Relaxed structures from a DFT study of interstitial Au in Si3N4 (P63/m)

They can include metastable forms and reference structures, such as a clean host or a free molecule. Learned potentials proposed many of the starting structures, and made any amorphous part.

A periodic cell (AuN48Si36, charge +3), relaxed in r2SCAN:
85
Lattice="3.8028 -6.5866 5.8122 -7.6055 0 5.8122 -3.8028 -6.5866 -5.8122" pbc="T T T"
N -2.772 -8.78 -2.181
N -6.222 -6.391 -2.189
N -2.417 -4.583 -2.18
N -1.009 -10.976 -0.724
Si -3.584 -9.262 -0.731
N -5.173 -8.577 -0.733
N -9.027 -6.796 -0.721
N -1.422 -6.786 -0.724
Si -6.222 -5.441 -0.729
Si -1.598 -5.068 -0.724
N -4.829 -4.411 -0.729
N -1.379 -1.992 -0.723
Si -0.2 -10.491 0.735
N -7.607 -8.767 0.717
N -2.776 -8.767 0.722
N 0.001 -8.778 0.735
Si -6.007 -8.11 0.717
Si -8.996 -7.742 0.742
Si -1.384 -7.736 0.721
N -6.183 -6.391 0.715
N -2.433 -4.601 0.726
Si -4.022 -3.915 0.724
N -3.818 -2.18 0.736
Si -2.212 -1.524 0.73
Si 1.338 -5.393 2.12
Si -2.398 -12.025 2.178
Si -5.366 -11.569 2.155
N -3.777 -10.979 2.167
N -1.009 -11.003 2.179
Si -3.586 -9.249 2.167
N -5.188 -8.594 2.173
N -9.043 -6.794 2.183
N -1.384 -6.787 2.182
Si -6.209 -5.457 2.167
Si -9.21 -5.08 2.182
Si -1.607 -5.063 2.172
N -7.606 -4.44 2.169
N -4.833 -4.398 2.174
N -0.019 -4.383 2.188
Si -7.365 -2.765 2.158
Si 0.211 -2.664 2.183
N -1.374 -1.97 2.176
N -6.255 -11.204 3.627
Si -0.217 -10.515 3.638
Si -7.844 -10.413 3.648
N -2.793 -8.761 3.626
N -0.025 -8.786 3.637
N -7.604 -8.738 3.636
Si 1.563 -8.194 3.65
Si -6 -8.096 3.622
Si -9.002 -7.721 3.638
Si -1.404 -7.74 3.627
N -6.168 -6.383 3.622
N 1.587 -6.391 3.592
N -2.428 -4.621 3.629
Si -4.013 -3.926 3.622
N -6.579 -2.21 3.635
N -3.784 -2.207 3.617
Si -2.196 -1.529 3.633
Si -5.143 -1.197 3.685
Si -5.386 -11.656 5.108
N -3.804 -10.986 5.07
Si -3.602 -9.273 5.07
N -5.183 -8.575 5.076
N -1.405 -6.791 5.083
Si -6.215 -5.435 5.063
Si 1.413 -5.412 5.109
Si -1.591 -5.066 5.075
N -7.604 -4.41 5.087
N -4.823 -4.402 5.076
N 0.015 -4.41 5.069
Si -7.4 -2.709 5.113
N -6.225 -11.189 6.541
N -2.794 -8.788 6.529
Si -6.023 -8.108 6.509
Si -1.413 -7.765 6.507
N -6.185 -6.382 6.526
N 1.404 -6.386 6.533
N -2.423 -4.598 6.528
Si -4.008 -3.882 6.504
N -6.585 -2.189 6.541
N -5.151 -8.557 7.991
N -1.589 -6.786 8.025
N -4.828 -4.384 7.983
Au -3.804 -6.589 8.711

A periodic cell (AuN48Si36, charge -1), relaxed in r2SCAN:
85
Lattice="3.8028 -6.5866 5.8122 -7.6055 0 5.8122 -3.8028 -6.5866 -5.8122" pbc="T T T"
N -2.807 -8.744 -2.196
N -6.168 -6.374 -2.197
N -2.434 -4.649 -2.197
N -1.104 -10.901 -0.718
Si -3.602 -9.249 -0.74
N -5.19 -8.556 -0.746
N -8.888 -6.77 -0.719
N -1.407 -6.806 -0.746
Si -6.207 -5.432 -0.742
Si -1.599 -5.085 -0.74
N -4.812 -4.405 -0.746
N -1.417 -2.095 -0.718
Si -0.221 -10.484 0.708
N -7.596 -8.788 0.713
N -0.002 -8.773 0.714
N -2.794 -8.738 0.71
Si -6.007 -8.109 0.711
Si -8.968 -7.742 0.709
Si -1.384 -7.736 0.713
N -6.167 -6.387 0.708
N -2.446 -4.64 0.71
Si -4.018 -3.919 0.712
N -3.812 -2.203 0.714
Si -2.22 -1.539 0.708
N -3.758 -10.963 2.149
N -7.613 -4.441 2.148
N -0.037 -4.362 2.149
Si -2.396 -12.023 2.159
Si -5.35 -11.622 2.166
N -1.003 -10.99 2.167
Si -3.576 -9.245 2.17
N -5.165 -8.551 2.162
N -9.015 -6.812 2.168
N -1.425 -6.787 2.163
Si -6.216 -5.457 2.169
Si 1.33 -5.412 2.165
Si -9.212 -5.09 2.158
Si -1.615 -5.064 2.169
N -4.82 -4.429 2.162
Si -7.388 -2.732 2.165
Si 0.2 -2.653 2.159
N -1.391 -1.965 2.167
N -6.091 -11.007 3.622
Si -7.815 -10.563 3.622
Si -0.194 -10.486 3.618
N -7.61 -8.81 3.618
N -2.765 -8.751 3.623
N 0.025 -8.776 3.619
Si -6.02 -8.144 3.621
Si 1.646 -8.075 3.621
Si -8.982 -7.765 3.619
Si -1.346 -7.731 3.622
N -6.193 -6.406 3.622
N 1.164 -6.361 3.62
N -2.449 -4.609 3.623
Si -4.041 -3.892 3.621
N -6.485 -2.397 3.621
N -3.822 -2.182 3.618
Si -2.232 -1.516 3.618
Si -5.237 -1.128 3.622
Si -5.352 -11.628 5.077
N -3.763 -10.958 5.092
Si -3.573 -9.241 5.079
N -5.162 -8.543 5.081
N -1.43 -6.787 5.082
Si -6.215 -5.461 5.079
Si 1.337 -5.412 5.076
Si -1.62 -5.063 5.08
N -7.606 -4.438 5.092
N -4.817 -4.435 5.081
N -0.037 -4.37 5.093
Si -7.392 -2.726 5.077
N -6.247 -11.22 6.51
N -2.778 -8.754 6.547
Si -6.009 -8.123 6.533
Si -1.371 -7.732 6.534
N -6.19 -6.394 6.546
N 1.43 -6.389 6.51
N -2.441 -4.617 6.548
Si -4.029 -3.911 6.533
N -6.592 -2.156 6.51
N -5.209 -8.672 7.962
N -1.298 -6.765 7.964
N -4.903 -4.33 7.963
Au -3.804 -6.588 9.454

A periodic cell (AuN48Si36, atomic moments summing to 0.7 μB), relaxed in r2SCAN:
85
Lattice="3.8028 -6.5866 5.8122 -7.6055 0 5.8122 -3.8028 -6.5866 -5.8122" pbc="T T T"
N -2.768 -8.767 -2.172
N -6.184 -6.392 -2.172
N -2.42 -4.621 -2.172
N -1.007 -11.017 -0.73
Si -3.578 -9.263 -0.721
N -5.157 -8.554 -0.721
N -9.014 -6.792 -0.73
N -1.411 -6.796 -0.721
Si -6.21 -5.443 -0.721
Si -1.586 -5.074 -0.72
N -4.806 -4.43 -0.721
N -1.351 -1.97 -0.73
Si -0.207 -10.521 0.731
N -7.597 -8.764 0.722
N -2.774 -8.77 0.732
N -0.008 -8.804 0.722
Si -5.998 -8.108 0.73
Si -8.984 -7.734 0.731
Si -1.377 -7.747 0.73
N -6.184 -6.386 0.733
N -2.415 -4.624 0.733
Si -3.999 -3.925 0.73
N -3.769 -2.212 0.721
Si -2.182 -1.526 0.731
Si -2.421 -12.03 2.186
Si -5.39 -11.646 2.184
N -3.792 -10.979 2.185
N -1.012 -11.016 2.184
Si -3.583 -9.266 2.183
N -5.163 -8.552 2.185
N -9.012 -6.789 2.184
N -1.41 -6.802 2.184
Si 1.384 -5.452 2.184
Si -6.209 -5.438 2.183
Si -9.184 -5.062 2.187
Si -1.581 -5.077 2.183
N -7.589 -4.4 2.185
N -4.801 -4.426 2.184
N 0.008 -4.401 2.185
Si -7.368 -2.683 2.184
Si 0.232 -2.689 2.186
N -1.35 -1.975 2.184
N -6.192 -11.133 3.648
Si -7.808 -10.472 3.647
Si -0.206 -10.516 3.637
N -7.59 -8.764 3.647
N -2.778 -8.768 3.636
N -0.011 -8.797 3.647
Si -5.992 -8.105 3.64
Si 1.577 -8.132 3.647
Si -8.98 -7.736 3.637
Si -1.381 -7.743 3.64
N -6.18 -6.383 3.636
N 1.341 -6.403 3.648
N -2.414 -4.628 3.636
Si -4 -3.931 3.64
N -6.522 -2.244 3.648
N -3.772 -2.218 3.647
Si -2.186 -1.528 3.637
Si -5.142 -1.175 3.647
Si -5.382 -11.651 5.093
N -3.788 -10.99 5.09
Si -3.573 -9.278 5.087
N -5.154 -8.554 5.099
N -1.412 -6.793 5.099
Si -6.224 -5.44 5.087
Si 1.384 -5.442 5.093
Si -1.575 -5.063 5.088
N -7.6 -4.397 5.09
N -4.807 -4.433 5.099
N 0.015 -4.393 5.091
Si -7.375 -2.687 5.093
N -6.223 -11.214 6.543
N -2.718 -8.834 6.531
Si -6.028 -8.132 6.534
Si -1.341 -7.76 6.534
N -6.269 -6.403 6.531
N 1.426 -6.39 6.543
N -2.388 -4.543 6.532
Si -4.005 -3.887 6.534
N -6.575 -2.178 6.543
N -5.234 -8.679 7.997
N -1.262 -6.8 7.997
Au -3.791 -6.594 7.989
N -4.876 -4.301 7.997

A periodic cell (AuN48Si36, charge +2, atomic moments summing to 0.8 μB), relaxed in r2SCAN:
85
Lattice="3.8028 -6.5866 5.8122 -7.6055 0 5.8122 -3.8028 -6.5866 -5.8122" pbc="T T T"
N -2.772 -8.776 -2.181
N -6.216 -6.389 -2.187
N -2.421 -4.591 -2.181
N -1.016 -10.981 -0.728
Si -3.585 -9.262 -0.731
N -5.171 -8.57 -0.73
N -9.024 -6.796 -0.726
N -1.418 -6.788 -0.724
Si -6.223 -5.439 -0.73
Si -1.598 -5.068 -0.726
N -4.829 -4.41 -0.73
N -1.374 -1.987 -0.727
Si -0.205 -10.493 0.732
N -7.606 -8.77 0.719
N -2.776 -8.768 0.722
N 0.003 -8.78 0.733
Si -6.007 -8.11 0.718
Si -8.993 -7.742 0.736
Si -1.382 -7.738 0.723
N -6.188 -6.39 0.716
N -2.435 -4.608 0.722
Si -4.02 -3.915 0.724
N -3.808 -2.187 0.733
Si -2.209 -1.525 0.731
Si 1.335 -5.397 2.134
Si -2.4 -12.025 2.18
Si -5.361 -11.588 2.154
N -3.778 -10.976 2.172
N -1.01 -11.003 2.177
Si -3.585 -9.251 2.17
N -5.185 -8.586 2.174
N -9.038 -6.795 2.18
N -1.389 -6.787 2.179
Si -6.211 -5.454 2.169
Si -9.211 -5.082 2.182
Si -1.611 -5.066 2.172
N -7.609 -4.436 2.171
N -4.833 -4.402 2.173
N -0.024 -4.38 2.183
Si -7.363 -2.757 2.164
Si 0.21 -2.663 2.182
N -1.37 -1.964 2.176
N -6.258 -11.211 3.622
Si -0.218 -10.513 3.635
Si -7.847 -10.421 3.642
N -2.792 -8.761 3.628
N -0.024 -8.787 3.632
N -7.602 -8.742 3.634
Si -6 -8.096 3.623
Si -9 -7.724 3.637
Si -1.402 -7.739 3.625
N -6.174 -6.382 3.625
N 1.514 -6.388 3.605
N -2.433 -4.626 3.629
Si -4.013 -3.928 3.623
N -6.565 -2.219 3.634
N -3.779 -2.21 3.622
Si -2.192 -1.525 3.633
Si 1.559 -8.174 3.651
Si -5.139 -1.194 3.672
Si -5.387 -11.656 5.103
N -3.806 -10.984 5.072
Si -3.597 -9.271 5.073
N -5.181 -8.571 5.079
N -1.404 -6.792 5.082
Si -6.218 -5.435 5.069
Si 1.394 -5.415 5.106
Si -1.594 -5.066 5.074
N -7.605 -4.407 5.086
N -4.823 -4.406 5.079
N 0.005 -4.404 5.072
Si -7.394 -2.705 5.105
N -6.227 -11.192 6.538
N -2.786 -8.784 6.533
Si -6.022 -8.107 6.514
Si -1.394 -7.763 6.511
N -6.188 -6.381 6.531
N 1.404 -6.386 6.535
N -2.428 -4.603 6.532
Si -4.014 -3.885 6.512
N -6.585 -2.185 6.539
N -5.149 -8.551 7.995
N -1.517 -6.79 8.012
N -4.842 -4.374 7.984
Au -3.804 -6.588 8.704

A periodic cell (AuN48Si36, charge +1), relaxed in r2SCAN:
85
Lattice="3.8028 -6.5866 5.8122 -7.6055 0 5.8122 -3.8028 -6.5866 -5.8122" pbc="T T T"
N -2.77 -8.799 -2.19
N -6.199 -6.409 -2.186
N -2.413 -4.631 -2.186
N -1.002 -11.04 -0.734
Si -3.584 -9.282 -0.737
N -5.169 -8.584 -0.737
N -9.024 -6.818 -0.732
N -1.402 -6.819 -0.737
Si -6.213 -5.459 -0.734
Si -1.585 -5.096 -0.734
N -4.812 -4.439 -0.736
N -1.358 -1.985 -0.735
Si -0.201 -10.535 0.725
N -7.601 -8.797 0.717
N -2.775 -8.784 0.712
N 0.002 -8.819 0.716
Si -6.001 -8.131 0.715
Si -8.988 -7.765 0.724
Si -1.377 -7.765 0.715
N -6.182 -6.411 0.715
N -2.423 -4.646 0.716
Si -4.003 -3.945 0.715
N -3.782 -2.226 0.717
Si -2.195 -1.54 0.723
Si -2.399 -12.045 2.178
Si -5.35 -11.625 2.176
N -3.769 -10.991 2.176
N -0.999 -11.035 2.174
Si -3.574 -9.272 2.165
N -5.168 -8.589 2.169
N -9.022 -6.824 2.174
N -1.4 -6.817 2.169
Si -6.207 -5.474 2.168
Si 1.322 -5.459 2.174
Si -9.197 -5.107 2.178
Si -1.599 -5.095 2.169
N -7.599 -4.45 2.174
N -4.816 -4.437 2.169
N -0.014 -4.402 2.174
Si -7.357 -2.764 2.172
Si 0.211 -2.69 2.174
N -1.365 -1.984 2.172
N -6.2 -11.19 3.634
Si -7.801 -10.504 3.646
Si -0.201 -10.53 3.627
N -7.596 -8.801 3.622
N -2.78 -8.786 3.625
N -0.002 -8.811 3.622
Si -6 -8.13 3.62
Si 1.577 -8.138 3.647
Si -8.984 -7.767 3.626
Si -1.383 -7.763 3.622
N -6.181 -6.41 3.623
N 1.371 -6.409 3.633
N -2.424 -4.646 3.624
Si -4.005 -3.948 3.621
N -6.552 -2.243 3.628
N -3.786 -2.23 3.623
Si -2.197 -1.544 3.626
Si -5.157 -1.199 3.65
Si -5.379 -11.677 5.09
N -3.792 -11.007 5.078
Si -3.579 -9.297 5.072
N -5.162 -8.582 5.077
N -1.409 -6.811 5.079
Si -6.225 -5.459 5.07
Si 1.382 -5.455 5.088
Si -1.577 -5.083 5.071
N -7.6 -4.419 5.078
N -4.811 -4.447 5.081
N 0.011 -4.412 5.08
Si -7.387 -2.71 5.085
N -6.215 -11.22 6.537
N -2.747 -8.831 6.526
Si -6.026 -8.149 6.509
Si -1.349 -7.783 6.51
N -6.233 -6.416 6.526
N 1.408 -6.405 6.537
N -2.399 -4.596 6.529
Si -4.006 -3.911 6.513
N -6.575 -2.214 6.533
N -5.152 -8.573 7.985
N -1.407 -6.811 7.988
Au -3.779 -6.605 7.957
N -4.818 -4.453 7.986

A periodic cell (AuN48Si36, atomic moments summing to 0.7 μB), relaxed in r2SCAN:
85
Lattice="3.8028 -6.5866 5.8122 -7.6055 0 5.8122 -3.8028 -6.5866 -5.8122" pbc="T T T"
N -2.77 -8.796 -2.175
N -6.175 -6.427 -2.178
N -2.415 -4.661 -2.176
Si -4.005 -3.969 -2.178
N -1.072 -10.913 -0.725
Si -3.568 -9.304 -0.718
N -5.15 -8.595 -0.723
N -8.858 -6.835 -0.722
N -1.405 -6.825 -0.721
Si -6.214 -5.479 -0.721
Si -1.576 -5.101 -0.72
N -4.805 -4.467 -0.724
N -1.429 -2.133 -0.725
Si -0.2 -10.499 0.737
N -7.567 -8.84 0.74
N -2.767 -8.799 0.737
N 0.019 -8.795 0.74
Si -5.984 -8.148 0.73
Si -8.933 -7.797 0.738
Si -1.372 -7.77 0.732
N -6.175 -6.425 0.734
N -2.413 -4.659 0.735
Si -4.002 -3.966 0.73
N -3.811 -2.249 0.739
Si -2.226 -1.586 0.737
Si -2.419 -12.064 2.185
Si -5.376 -11.688 2.185
N -1.005 -11.051 2.171
N -3.786 -11.015 2.19
Si -3.575 -9.299 2.189
N -5.153 -8.591 2.184
N -9.009 -6.824 2.172
N -1.406 -6.83 2.187
Si -6.205 -5.475 2.185
Si 1.39 -5.474 2.182
Si -9.177 -5.091 2.184
Si -1.578 -5.109 2.187
N -4.799 -4.465 2.184
N -7.581 -4.435 2.191
N 0.012 -4.432 2.19
Si -7.369 -2.721 2.187
Si 0.239 -2.724 2.187
N -1.346 -2.007 2.17
N -6.192 -11.175 3.629
Si -7.805 -10.5 3.627
N -7.591 -8.794 3.624
N -2.773 -8.802 3.641
N -0.009 -8.838 3.626
Si 1.577 -8.169 3.629
Si -5.992 -8.138 3.634
Si -8.981 -7.765 3.636
Si -1.377 -7.782 3.636
N -6.176 -6.418 3.637
N 1.356 -6.434 3.628
N -2.409 -4.663 3.639
Si -3.99 -3.964 3.634
N -6.518 -2.27 3.638
N -3.76 -2.252 3.624
Si -2.175 -1.564 3.634
Si -5.129 -1.212 3.633
Si -5.375 -11.675 5.09
N -3.78 -11.013 5.09
Si -3.579 -9.299 5.094
N -5.16 -8.588 5.088
N -1.405 -6.836 5.09
Si -6.203 -5.473 5.089
Si 1.379 -5.478 5.09
Si -1.578 -5.111 5.091
N -4.794 -4.463 5.088
N -7.586 -4.439 5.091
N 0.008 -4.43 5.09
Si -7.361 -2.727 5.095
N -2.774 -8.797 6.546
Si -5.987 -8.14 6.545
Si -1.375 -7.778 6.546
N -6.171 -6.417 6.542
N -2.412 -4.668 6.545
Si -3.995 -3.966 6.545
N -6.181 -11.152 6.553
N 1.33 -6.438 6.554
N -6.509 -2.289 6.558
N -5.153 -8.591 8.007
N -1.403 -6.833 8.009
N -4.803 -4.461 8.004
Au -3.805 -6.632 10.904

A periodic cell (AuN48Si36, charge -1), relaxed in r2SCAN:
85
Lattice="3.8028 -6.5866 5.8122 -7.6055 0 5.8122 -3.8028 -6.5866 -5.8122" pbc="T T T"
N -2.819 -8.755 -2.175
N -6.201 -6.402 -2.179
N -2.47 -4.647 -2.178
N -1.147 -10.792 -0.715
Si -3.594 -9.296 -0.716
N -5.183 -8.582 -0.721
N -8.797 -6.829 -0.714
N -1.443 -6.782 -0.719
Si -6.282 -5.459 -0.719
Si -1.612 -5.045 -0.717
N -4.866 -4.442 -0.72
N -1.549 -2.189 -0.718
Si -0.247 -10.46 0.738
N -2.814 -8.76 0.743
Si -6.018 -8.127 0.732
Si -8.964 -7.775 0.739
Si -1.418 -7.732 0.733
N -6.207 -6.404 0.741
N -2.468 -4.638 0.742
Si -4.056 -3.945 0.733
Si -2.283 -1.571 0.733
N -7.598 -8.826 0.756
N -0.022 -8.751 0.755
N -3.875 -2.227 0.756
Si -2.458 -12.045 2.179
Si -5.413 -11.649 2.195
N -3.821 -10.988 2.186
N -1.054 -11.02 2.171
Si -3.616 -9.271 2.192
N -5.191 -8.555 2.192
N -9.042 -6.796 2.174
N -1.464 -6.802 2.193
Si -6.248 -5.454 2.191
Si 1.334 -5.449 2.195
Si -9.228 -5.068 2.182
Si -1.626 -5.079 2.192
N -7.631 -4.418 2.185
N -4.84 -4.45 2.191
N -0.037 -4.401 2.188
Si -7.41 -2.706 2.195
Si 0.197 -2.692 2.182
N -1.394 -1.993 2.171
N -6.209 -11.089 3.62
Si -7.847 -10.467 3.642
Si -0.254 -10.535 3.637
N -7.636 -8.754 3.626
N -0.066 -8.819 3.623
Si -6.037 -8.109 3.644
Si 1.525 -8.149 3.639
Si -1.424 -7.758 3.643
Si -9.025 -7.729 3.638
N -6.222 -6.385 3.649
N 1.244 -6.418 3.619
Si -4.033 -3.937 3.643
N -6.526 -2.297 3.617
N -3.793 -2.231 3.625
Si -2.212 -1.54 3.636
Si -5.17 -1.189 3.642
N -2.823 -8.782 3.651
N -2.445 -4.636 3.651
Si -5.472 -11.698 5.094
N -3.854 -11.001 5.097
Si -3.637 -9.29 5.098
N -5.203 -8.548 5.101
N -1.46 -6.817 5.101
Si 1.404 -5.476 5.092
Si -6.255 -5.424 5.097
Si -1.599 -5.088 5.098
N -7.625 -4.377 5.099
N -4.827 -4.441 5.101
N -0.007 -4.423 5.098
Si -7.425 -2.622 5.095
N -2.828 -8.783 6.547
N -6.222 -6.379 6.546
N -2.442 -4.64 6.548
N -6.228 -11.109 6.566
Si -6.028 -8.1 6.558
Si -1.435 -7.753 6.56
N 1.272 -6.428 6.56
Si -4.03 -3.95 6.56
N -6.537 -2.268 6.569
N -5.189 -8.556 8.017
N -1.46 -6.8 8.02
N -4.842 -4.45 8.019
Au -3.832 -6.601 10.891

A periodic cell (AuN96Si72, charge +1), relaxed in r2SCAN:
169
Lattice="0 13.1731 0 11.4083 6.5866 0 -3.8028 6.5866 -11.6244" pbc="T T T"
N -2.428 8.556 -10.893
N 1.018 10.998 -10.9
N 3.804 10.979 -10.901
Si -2.214 11.653 -10.899
Si 5.394 11.657 -10.89
Si 2.42 12.018 -10.899
N -2.396 13.377 -10.9
N 5.21 13.381 -10.893
N 1.372 15.145 -10.9
Si -0.212 15.849 -10.899
Si 7.395 15.845 -10.89
N -2.788 17.582 -10.893
N -0.004 17.567 -10.901
N 4.819 17.581 -10.898
N 7.603 17.561 -10.901
Si 1.589 18.243 -10.898
Si -1.387 18.604 -10.89
Si 6.22 18.603 -10.898
N 1.405 19.966 -10.898
N 5.177 21.731 -10.898
Si 3.593 22.434 -10.898
Si 0.207 10.498 -9.45
N -1.414 6.38 -9.44
Si -1.591 8.105 -9.44
N -0.002 8.783 -9.445
N 2.782 8.764 -9.447
N -1.378 11.203 -9.447
N 6.228 11.205 -9.44
N 2.391 12.967 -9.447
Si -2.423 14.329 -9.45
Si 5.182 14.331 -9.44
Si 2.209 14.692 -9.45
N -1.02 15.349 -9.447
N 6.587 15.348 -9.44
N 3.8 15.369 -9.445
Si 4.009 17.085 -9.445
N 2.424 17.789 -9.447
N 6.195 19.553 -9.447
Si 1.381 20.916 -9.445
Si 6.012 21.278 -9.445
N 7.604 21.954 -9.445
Si 7.811 23.67 -9.44
Si -1.385 5.429 -7.989
N -2.427 8.559 -7.989
Si 3.59 9.261 -7.995
N 1.015 10.997 -7.996
N 3.799 10.98 -7.988
Si -2.212 11.656 -7.998
Si 5.391 11.656 -7.988
Si 2.417 12.018 -7.998
N -2.394 13.38 -7.996
N 5.207 13.38 -7.989
N 1.374 15.142 -7.996
Si -0.211 15.845 -7.998
Si 7.396 15.847 -7.988
N -0.004 17.562 -7.988
N 4.821 17.584 -7.994
N 7.606 17.564 -7.988
Si 1.589 18.24 -7.995
Si 6.222 18.604 -7.995
N 1.407 19.964 -7.994
N 5.175 21.731 -7.994
N 8.622 24.168 -7.989
Si 0.211 10.485 -6.551
Si 2.219 14.701 -6.551
Si 8.972 20.919 -6.551
N -1.418 6.38 -6.535
Si 1.383 7.739 -6.543
Si -1.594 8.103 -6.54
N -0.003 8.776 -6.54
N 2.782 8.764 -6.542
Si 7.811 10.5 -6.54
N -1.369 11.211 -6.537
N 6.231 11.209 -6.535
N 2.38 12.97 -6.537
Si 5.184 14.33 -6.54
N -1.018 15.338 -6.537
N 6.589 15.344 -6.535
N 3.806 15.371 -6.54
Si 4.012 17.09 -6.543
N 2.425 17.788 -6.542
N 6.196 19.554 -6.542
Si 6.007 21.277 -6.543
N 7.598 21.958 -6.54
N -0.005 4.401 -5.08
Si 1.596 5.068 -5.09
Si -1.392 5.435 -5.085
N 1.413 6.789 -5.09
N 5.17 8.554 -5.09
Si 3.588 9.256 -5.09
N 1.043 10.956 -5.093
N 3.81 10.976 -5.08
N 8.625 10.986 -5.084
Si 5.399 11.659 -5.085
Si 2.438 12.001 -5.109
N 5.199 13.381 -5.083
N 1.395 15.187 -5.092
N 8.986 15.152 -5.083
Si 7.395 15.839 -5.085
Si -0.207 15.872 -5.109
N 4.819 17.59 -5.09
N 7.597 17.557 -5.08
Si 9.172 18.233 -5.109
Si 6.218 18.609 -5.09
N 8.964 19.963 -5.092
N 2.426 4.612 -3.634
N 6.198 6.383 -3.634
Si 1.39 7.725 -3.635
Si 5.992 8.105 -3.635
N -0.004 8.753 -3.633
N 2.778 8.764 -3.634
N 7.58 8.798 -3.633
Si 0.242 10.441 -3.632
Si 7.807 10.512 -3.631
N 6.232 11.218 -3.631
N 2.363 12.976 -3.632
N 9.982 12.963 -3.631
Au -0.002 13.173 -3.633
Si 5.197 14.328 -3.631
Si 9.806 14.68 -3.631
Si 2.242 14.75 -3.632
N -1.014 15.32 -3.632
N 6.596 15.338 -3.631
N 3.826 15.381 -3.633
Si 4.02 17.102 -3.635
N 10.053 17.81 -3.632
Si 8.918 20.915 -3.632
Si -0.207 2.699 -2.155
N -0.005 4.401 -2.184
Si 1.595 5.068 -2.179
Si 6.218 5.436 -2.179
N 1.413 6.789 -2.179
N 5.17 8.554 -2.179
Si 3.588 9.256 -2.179
N 1.043 10.955 -2.172
N 3.81 10.976 -2.184
N 8.625 10.987 -2.179
Si 5.4 11.659 -2.178
Si 2.437 12.001 -2.155
Si 10.016 12.021 -2.178
N 5.199 13.381 -2.179
N 1.395 15.187 -2.172
N 8.986 15.152 -2.179
Si 7.394 15.839 -2.177
N 4.82 17.59 -2.179
N 7.597 17.557 -2.184
Si 9.171 18.233 -2.155
N 8.964 19.963 -2.172
Si 4.012 3.916 -0.726
N 2.425 4.615 -0.727
N 6.196 6.381 -0.727
Si 1.383 7.739 -0.726
Si 8.973 7.746 -0.714
Si 6.007 8.104 -0.726
N -0.002 8.776 -0.726
N 2.781 8.764 -0.727
N 7.598 8.785 -0.726
N 10.392 8.75 -0.726
Si 0.21 10.485 -0.714
Si 7.811 10.5 -0.723
N 6.231 11.209 -0.727
N 2.378 12.97 -0.726
N 9.99 12.967 -0.727
Si 5.185 14.329 -0.723
Si 2.219 14.701 -0.714
Si 9.814 14.69 -0.723
N 6.589 15.344 -0.727
N 3.806 15.371 -0.726
N 10.04 17.799 -0.726
